Relaxed structures: ZnGeCSe

The amount of Li in ZnGeCSe was varied, by putting it in place of one Zn atom in cells of 32 and 16 atoms. In each cell the atoms and the lattice relaxed.

Li substituting for Zn in ZnGeCSe (I212121), 12.5% Li, spin-polarized, relaxed in PBEsol (GPAW):
32
Lattice="5.1245 4.9027 0 -5.1513 4.9304 0 -0.0134 4.9166 10.5487" pbc="T T T"
Ge -0.003 1.229 1.649
Ge -0.017 6.146 1.65
Zn -2.579 3.694 1.821
Zn 2.559 3.681 1.789
C -1.174 2.456 2.643
C 1.148 4.907 2.637
C -1.181 7.384 2.637
C 1.14 9.836 2.643
Zn 2.558 6.119 3.483
Zn -2.592 6.173 3.483
Ge 0.001 3.668 3.64
Ge -0.035 8.624 3.64
Se -1.289 4.961 5.261
Se -3.897 7.307 5.289
Se 1.255 7.33 5.261
Se -1.288 9.915 5.289
Ge -2.592 8.611 6.871
Ge 2.545 8.597 6.887
Zn -0.017 6.146 7.075
Li -0.03 11.062 7.08
C -1.417 7.4 7.889
C -3.768 9.822 7.889
C 3.629 7.427 7.976
C 1.462 9.767 7.976
Zn -0.027 8.632 8.729
Zn -0.033 13.493 8.729
Ge -2.627 11.056 8.89
Ge 2.567 11.068 8.89
Se 1.249 7.41 10.546
Se -1.322 9.804 10.545
Se 3.841 9.784 10.546
Se 1.261 12.32 10.545

Li substituting for Zn in ZnGeCSe (I212121), 25% Li, spin-polarized, relaxed in PBEsol (GPAW):
16
Lattice="2.6123 -2.4777 -5.2311 2.6123 -2.4777 5.2311 -5.1487 -4.8767 0" pbc="T T T"
Ge -2.546 -6.125 -3.636
Zn 0.029 -3.687 -3.453
C -1.451 -7.302 -2.565
C 1.436 -4.945 -2.632
Zn 0.024 -6.15 -1.796
Ge 2.566 -3.696 -1.636
Se 1.367 -7.349 -0.037
Se -1.274 -4.993 0.028
Se 3.914 -4.98 -0.037
Se 1.331 -2.381 0.028
Ge 0.029 -3.687 1.607
Li -2.546 -6.125 1.832
C 1.233 -4.906 2.599
C -1.028 -7.427 2.666
Zn 2.645 -3.702 3.435
Ge 0.103 -6.156 3.595
